Relaxed structures: HfTiAs2Br2

Sheets with different numbers of (100) layers were taken from layered HfTiAs2Br2, stacked as in the bulk. Indices refer to the conventional cell of the ordered crystal (Pm). On the hexagonal axes of the simpler crystal in which Ti and Hf aren't told apart, (100) is of the type {0001}. Each sheet stands free in vacuum, and its atoms and in-plane lattice relaxed.

A sheet of HfTiAs2Br2 (Pm), 1 layer, relaxed in PBE+D3(BJ) (VASP):
6
Lattice="3.6653 0 0 0 6.3474 0 0 0 16.251" pbc="T T F"
As 0 4.305 6.496
As 1.833 0.982 6.561
Hf 1.833 3.186 7.938
Ti 0 6.335 7.892
Br 1.833 5.314 9.723
Br 0 2.095 9.762

A sheet of HfTiAs2Br2 (Pm), 2 layers, relaxed in PBE+D3(BJ) (VASP):
12
Lattice="3.6562 0 0 0 6.3319 0 0 0 22.3853" pbc="T T F"
As 1.828 0.979 6.533
As 0 4.296 6.473
Hf 1.828 3.177 7.918
Ti 0 6.323 7.872
Br 0 2.086 9.732
Br 1.828 5.304 9.693
As 1.828 0.981 12.714
As 0 4.295 12.654
Hf 1.828 3.179 14.101
Ti 0 6.32 14.054
Br 0 2.089 15.923
Br 1.828 5.304 15.882
